Relaxed structures: ZrO2

Films of ZrO2 with (010) faces were cut to different thicknesses. Each has the bulk's composition, and bare surfaces. The in-plane lattice was held at the bulk's, and all atoms relaxed.

The (010) surface of ZrO2 (P21/c), 5.2 Å film, relaxed in PBEsol (VASP):
12
Lattice="5.2969 0.001 0 -0.8552 5.0592 0 0 0 17.7615" pbc="T T F"
Zr 3.681 3.648 6.806
O 0.145 4.478 6.817
O 2.271 2.329 7.531
O 4.745 2.27 7.72
O 2.811 4.778 8.103
Zr 0.97 3.565 8.513
Zr 3.472 1.495 9.249
O 1.631 0.282 9.659
O -0.303 2.79 10.041
O 2.171 2.732 10.231
O 4.297 0.582 10.944
Zr 0.76 1.412 10.956

The (010) surface of ZrO2 (P21/c), 7.8 Å film, relaxed in PBEsol (VASP):
18
Lattice="5.2969 0.001 0 -0.8552 5.0592 0 0 0 20.3677" pbc="T T F"
Zr 3.654 3.606 6.776
O 0.091 4.489 6.834
O 2.237 2.348 7.547
O 4.746 2.291 7.764
O 2.734 4.809 7.961
Zr 0.926 3.632 8.55
Zr 3.451 1.447 9.181
O 1.668 0.353 9.649
O -0.41 2.838 10.167
O 2.238 2.839 10.201
O 4.316 0.353 10.718
Zr 0.803 1.446 11.187
Zr 3.575 3.632 11.818
O 0.086 4.808 12.407
O 2.098 2.291 12.604
O 4.886 2.349 12.82
O 2.739 4.489 13.534
Zr 1.006 3.605 13.592

The (010) surface of ZrO2 (P21/c), 10.4 Å film, relaxed in PBEsol (VASP):
24
Lattice="5.2969 0.001 0 -0.8552 5.0592 0 0 0 22.9739" pbc="T T F"
Zr 3.673 3.623 6.77
O 0.1 4.515 6.857
O 2.257 2.366 7.558
O 4.769 2.299 7.74
O 2.746 4.817 7.954
Zr 0.939 3.634 8.562
Zr 3.483 1.461 9.163
O 1.71 0.357 9.657
O -0.371 2.815 10.16
O 2.259 2.823 10.239
O 4.372 0.352 10.647
Zr 0.856 1.396 11.233
Zr 3.586 3.664 11.74
O 0.07 4.709 12.327
O 2.183 2.237 12.735
O 4.812 2.245 12.813
O 2.732 4.703 13.317
Zr 0.959 3.6 13.811
Zr 3.502 1.426 14.412
O 1.696 0.243 15.02
O -0.328 2.761 15.234
O 2.185 2.694 15.416
O 4.341 0.545 16.117
Zr 0.768 1.437 16.204
